Crystal record: TaRuFeZn (F-43m)

This crystal was derived from TaRuCoZn (F-43m) by replacing Co by Fe.

How was it computed?
We optimised the atoms and lattice with plane-wave r2SCAN in our DFT code, keeping the symmetry. For comparison we relaxed it with the hybrid HSE06 (our DFT code) and PBEsol (our DFT code).

Computing times, on virtual CPUs of a shared AMD EPYC server
Method | k-points | One run
r2SCAN (our DFT code) | 10×10×10 | 57 s on 1 CPU
PBEsol (our DFT code) | 10×10×10 | 39 s on 1 CPU
LAK (VASP) | 10×10×10 | not given
HSE06 (our DFT code) | 8×8×8 | 59 s on 6 CPUs
HISS (our DFT code) | 8×8×8 | 62 s on 6 CPUs
One run is the wall time to compute the 4-atom cell from scratch, at fixed geometry with those k-points, plus any analysis of its bands, orbitals and charges, which differs between methods.

r2SCAN tends to overstate a metal's moments. HSE06 tends to make a metal's bands too wide and its moments too large, so a GGA is often nearer to measurement. The density of states is a broadened average over interpolated bands, and can be 20% or more from the value at the Fermi level itself. The spins were started parallel, and another order may lie lower.

Where are the atoms?
data_TaRuFeZn
_symmetry_space_group_name_H-M 'F-43m'
_symmetry_Int_Tables_number 216
_cell_length_a 6.049
_cell_length_b 6.049
_cell_length_c 6.049
_cell_angle_alpha 90
_cell_angle_beta 90
_cell_angle_gamma 90
loop_
_atom_site_label
_atom_site_fract_x
_atom_site_fract_y
_atom_site_fract_z
Fe1 0.25 0.25 0.25
Zn1 0 0 0.5
Ru1 0.25 0.25 0.75
Ta1 0 0 0

What does the calculation predict?
Property | Method and value
Formation energy (eV/atom) | r2SCAN gives −0.119, PBEsol gives −0.192
Spin moment per atom (μB) | r2SCAN gives 0.24, HSE06 gives 0.49, PBEsol gives 0.17
Volume per atom (Å³) | r2SCAN gives 13.83, PBEsol gives 13.47
Bulk modulus (GPa) | PBEsol gives 234
Density of states at E_F (states/eV per atom) | r2SCAN gives 0.81, HSE06 gives 0.77, PBEsol gives 0.96

It has no band gap in r2SCAN, and the states at the Fermi level are mainly Fe d. It has none in HSE06 or HISS either. All-electron LDA in the program Elk has no result, as it failed a test of convergence.

What is known of its stability?
At 0 K, r2SCAN finds no imaginary vibration at the zone centre, though HSE06 finds it unstable, with imaginary vibration at the zone centre (down to 189i cm⁻¹).